Relaxed structures: PrO2

In PrO2, every Pr atom was replaced by Zr, Tb or Hf. Each began in the structure of PrO2, and the atoms and the lattice relaxed within its symmetry.

PrO2 (Fm-3m), unstable to distortion according to a learned potential, relaxed in PBE (VASP):
{"group": "Fm-3m", "cell": {"a": 5.721}, "sites": [["O", "8c", 0.25, 0.25, 0.25], ["Pr", "4a", 0, 0, 0]]}

TbO2 (Fm-3m), spin-polarized, unstable to distortion according to a learned potential, relaxed in PBE (VASP):
{"group": "Fm-3m", "cell": {"a": 5.337}, "sites": [["O", "8c", 0.25, 0.25, 0.25], ["Tb", "4a", 0, 0, 0]]}

TbO2 (Fm-3m), held on the lattice of PrO2, spin-polarized, relaxed in PBE (VASP):
{"group": "Fm-3m", "cell": {"a": 5.721}, "sites": [["O", "8c", 0.25, 0.25, 0.25], ["Tb", "4a", 0, 0, 0]]}
